Relaxed structures: Y2CrMoCSi2

Films of Y2CrMoCSi2 with (010) faces were cut to different thicknesses. Each has the bulk's composition, and bare surfaces. Indices refer to the conventional cell of the ordered crystal (Cm). The in-plane lattice was held at the bulk's, and all atoms relaxed.

The (010) surface of Y2CrMoCSi2 (Cm), 3.7 Å film, relaxed in r2SCAN:
14
Lattice="8.8278 -0.0065 0 -0.6281 7.034 0 0 0 14.8616" pbc="T T F"
Si 0.153 4.914 6.363
Si 6.46 5.312 6.423
Mo 0.842 2.534 6.576
Y 4.168 3.333 6.56
Y 2.526 6.806 6.595
Cr 6.43 0.537 6.831
C 8.013 1.499 6.962
C 3.285 5.019 7.9
Cr 1.702 4.057 8.03
Y 7.254 3.285 8.266
Mo 4.942 6.048 8.285
Y -0.56 6.854 8.302
Si 2.36 1.798 8.439
Si 4.881 1.393 8.498

The (010) surface of Y2CrMoCSi2 (Cm), 3.7 Å film, relaxed in PBEsol:
14
Lattice="8.8007 0 0 -0.6211 6.9691 0 0 0 14.8616" pbc="T T F"
Si 0.152 4.874 6.361
Si 6.453 5.268 6.417
Mo 0.85 2.505 6.581
Y 4.156 3.311 6.587
Y 2.522 6.738 6.63
Cr 6.401 0.543 6.833
C 7.989 1.487 6.933
C 3.278 4.972 7.928
Cr 1.69 4.027 8.029
Y 7.233 3.254 8.231
Mo 4.94 5.989 8.28
Y -0.555 6.795 8.275
Si 2.363 1.784 8.445
Si 4.863 1.39 8.501

The (010) surface of Y2CrMoCSi2 (Cm), 5.6 Å film, spin-polarized, relaxed in r2SCAN (doubtful):
21
Lattice="8.8278 -0.0065 0 -0.6281 7.034 0 0 0 16.7232" pbc="T T F"
Mo 0.867 2.505 6.346
Si 0.109 4.84 6.348
Si 6.535 5.299 6.395
Cr 6.407 0.657 6.482
C 8.138 1.54 6.597
Y 4.114 3.451 6.593
Y 2.474 6.684 6.621
Si 4.898 1.312 8.362
Si 2.294 1.823 8.362
Y 7.313 3.176 8.362
Cr 1.534 4.169 8.362
C 3.258 5.033 8.362
Mo 5.072 5.905 8.362
Y -0.61 6.952 8.362
C 8.138 1.54 10.126
Y 4.114 3.451 10.13
Y 2.474 6.684 10.102
Cr 6.407 0.657 10.242
Si 6.535 5.299 10.328
Mo 0.867 2.505 10.377
Si 0.109 4.84 10.375

The (010) surface of Y2CrMoCSi2 (Cm), 5.6 Å film, spin-polarized, relaxed in PBEsol:
21
Lattice="8.8007 0 0 -0.6211 6.9691 0 0 0 16.7232" pbc="T T F"
Si 0.124 4.806 6.391
Si 6.534 5.373 6.376
Mo 0.867 2.509 6.627
Y 4.077 3.438 6.603
Y 2.514 6.559 6.625
C 8.015 1.506 6.707
Cr 6.44 0.622 6.756
Si 4.844 1.356 8.362
Si 2.441 1.709 8.362
Y 7.21 3.181 8.362
Cr 1.511 4.111 8.362
C 3.204 4.955 8.362
Mo 5.053 5.84 8.362
Y -0.552 6.888 8.362
Cr 6.44 0.622 9.967
C 8.015 1.506 10.017
Mo 0.867 2.509 10.096
Y 4.077 3.438 10.12
Y 2.514 6.559 10.099
Si 0.124 4.806 10.332
Si 6.534 5.373 10.348

The (010) surface of Y2CrMoCSi2 (Cm), 7.4 Å film, relaxed in r2SCAN:
28
Lattice="8.8278 -0.0065 0 -0.6281 7.034 0 0 0 18.5848" pbc="T T F"
Si 6.529 5.359 6.34
Si 0.127 4.886 6.376
Mo 0.836 2.574 6.572
Y 4.124 3.46 6.564
Y 2.526 6.656 6.583
Cr 6.466 0.547 6.675
C 8.013 1.519 6.707
C 3.243 5.023 8.246
Si 2.426 1.763 8.315
Y 7.254 3.159 8.342
Cr 1.558 4.135 8.291
Mo 5.074 5.969 8.334
Si 4.911 1.351 8.351
Y 8.198 6.982 8.357
Y 4.098 3.468 10.228
Si 0.183 4.871 10.234
Y 2.526 6.679 10.243
Cr 6.286 0.614 10.294
C 7.971 1.503 10.339
Mo 0.974 2.456 10.25
Si 6.525 5.277 10.27
Cr 1.738 4.067 11.91
C 3.285 5.039 11.878
Y 7.254 3.136 12.002
Mo 4.936 6.088 12.013
Y -0.604 6.981 12.021
Si 4.855 1.366 12.209
Si 2.429 1.845 12.245

The (010) surface of Y2CrMoCSi2 (Cm), 7.4 Å film, relaxed in PBEsol:
28
Lattice="8.8007 0 0 -0.6211 6.9691 0 0 0 18.5848" pbc="T T F"
Si 0.129 4.841 6.421
Si 6.53 5.329 6.372
Mo 0.844 2.534 6.594
Y 4.111 3.437 6.601
Y 2.519 6.591 6.623
Cr 6.429 0.561 6.684
C 7.986 1.5 6.718
Si 2.429 1.749 8.337
Y 7.23 3.131 8.345
Cr 1.558 4.098 8.302
C 3.235 4.977 8.275
Mo 5.056 5.91 8.338
Si 4.895 1.346 8.371
Y -0.617 6.934 8.374
Mo 0.967 2.425 10.246
Y 4.094 3.449 10.211
Si 0.184 4.831 10.214
Si 6.519 5.234 10.247
Y 2.519 6.616 10.24
Cr 6.269 0.613 10.283
C 7.946 1.493 10.31
Cr 1.718 4.045 11.9
C 3.275 4.985 11.867
Y 7.23 3.106 11.962
Mo 4.933 6.019 11.991
Y -0.6 6.922 11.984
Si 4.84 1.357 12.164
Si 2.44 1.845 12.213

The (010) surface of Y2CrMoCSi2 (Cm), 9.3 Å film, relaxed in r2SCAN:
35
Lattice="8.8278 -0.0065 0 -0.6281 7.034 0 0 0 20.4465" pbc="T T F"
Si 6.525 5.381 6.33
Si 0.122 4.873 6.358
Mo 0.848 2.566 6.565
Y 4.13 3.453 6.556
Y 2.523 6.654 6.573
Cr 6.466 0.568 6.672
C 8.018 1.522 6.676
Si 2.435 1.761 8.324
Y 7.248 3.156 8.326
Cr 1.553 4.15 8.275
C 3.231 5.019 8.264
Mo 5.063 5.946 8.327
Y -0.615 6.998 8.336
Si 4.898 1.346 8.359
Cr 6.336 0.671 10.223
C 7.982 1.527 10.223
Mo 0.949 2.441 10.223
Y 4.08 3.509 10.223
Si 0.193 4.824 10.223
Si 6.552 5.339 10.223
Y 2.521 6.618 10.223
Si 4.898 1.346 12.088
Si 2.435 1.761 12.122
Y 7.248 3.156 12.12
Mo 5.063 5.946 12.119
Y -0.615 6.998 12.111
Cr 1.553 4.15 12.171
C 3.231 5.019 12.182
Cr 6.466 0.568 13.774
C 8.018 1.522 13.77
Mo 0.848 2.566 13.881
Y 4.13 3.453 13.89
Y 2.523 6.654 13.874
Si 0.122 4.873 14.088
Si 6.525 5.381 14.117

The (010) surface of Y2CrMoCSi2 (Cm), 9.3 Å film, relaxed in PBEsol:
35
Lattice="8.8007 0 0 -0.6211 6.9691 0 0 0 20.4465" pbc="T T F"
Si 0.123 4.823 6.421
Si 6.534 5.355 6.384
Mo 0.853 2.522 6.603
Y 4.113 3.432 6.606
Y 2.519 6.595 6.623
Cr 6.43 0.58 6.704
C 7.989 1.506 6.706
Y 7.222 3.131 8.346
Cr 1.554 4.111 8.305
C 3.223 4.974 8.299
Mo 5.046 5.888 8.348
Si 4.879 1.344 8.386
Si 2.442 1.749 8.356
Y -0.599 6.938 8.364
Cr 6.315 0.664 10.223
C 7.951 1.515 10.223
Mo 0.94 2.411 10.223
Y 4.068 3.487 10.223
Si 0.192 4.787 10.223
Si 6.547 5.292 10.223
Y 2.52 6.554 10.223
Si 4.879 1.344 12.061
Si 2.442 1.749 12.091
Y 7.222 3.131 12.1
Cr 1.554 4.111 12.142
C 3.223 4.974 12.148
Mo 5.046 5.888 12.098
Y -0.599 6.938 12.083
Cr 6.43 0.58 13.743
C 7.989 1.506 13.74
Mo 0.853 2.522 13.844
Y 4.113 3.432 13.84
Y 2.519 6.595 13.824
Si 0.123 4.823 14.025
Si 6.534 5.355 14.063
